SrPb2Si2 (P-3m1)

SrPb2Si2 was built from SrAl2Si2 (P-3m1) by replacing Al by Pb.

We optimised the atoms and lattice with plane-wave PBEsol in VASP, keeping the symmetry. For comparison we relaxed it with the machine-learned potential MACE-MPA-0.

Computing times, on virtual CPUs of a shared server
Method | k-points | One run
PBEsol (VASP) | 10×10×5 | 1.7 min on 1 CPU
SCAN (VASP) | 10×10×5 | 2.7 min on 2 CPUs
MACE-MPA-0 | n/a | under 1 s on 1 CPU
One run is the wall time to compute the 5-atom cell from scratch, at fixed geometry with those k-points, plus any analysis of its bands, orbitals and charges, which differs between methods.

The plasma energy is the unscreened one, from the bands' slopes on the Fermi surface, which was sampled on a fine grid of its own, and not on the k-mesh. It is not the plasmon's energy, which is shifted by transitions between bands. Among metals that have been measured, Drude fits to optical data mostly come within 10% of such values for simple and noble metals. They are up to about 40% lower for transition metals and their compounds, and lower still for strongly correlated ones. The mean over directions is a root mean square, and can be far from the value in any one direction: here the values in the basal plane and along c differ by a factor of up to 2.3. Spin-orbit coupling can matter with Pb: in tests on metals with 5d elements, it lowered the plasma energy by 5% typically and 17% at most. The product ρλ of resistivity and mean free path follows from the Fermi surface alone, which was sampled on a fine grid of its own, and not on the k-mesh. It assumes one mean free path λ for all electrons, and gives neither ρ nor λ by itself. The smaller it is, the less resistivity a thin film's or wire's surfaces add. As a guide to real films it is rough: among metals that have been measured, fits to resistivity against thickness match it for some, and are larger for most, at times tenfold. The mean over directions is a harmonic one, and can be far from the value in any one direction: here the values in the basal plane and along c differ by a factor of up to 3.5. Spin-orbit coupling can matter with Pb: in tests on W and Pt, it raised ρλ by 10 to 25%.

Trigonal, P-3m1 (No. 164), with a = 4.817 Å, c = 6.955 Å
Pb 2d (2/3, 1/3, 0.351)
Si 2d (1/3, 2/3, 0.245)
Sr 1a (0, 0, 0)

Method | Formation energy (eV/atom) | Volume per atom (Å³) | Drude plasma energy (mean over directions), in eV | Resistivity times mean free path, ρλ (mean over directions), in 10⁻¹⁶ Ω m²
PBEsol | −0.017 | 27.95 | 3.37 | 31.3
MACE-MPA-0 | 0.059 | 28.74 | n/a | n/a

It has no band gap in PBEsol, and the states at the Fermi level are mainly Si p and Pb p.

At 0 K, PBEsol finds no imaginary vibration at the zone centre, though MACE-MPA-0 finds almost no stiffness against one strain.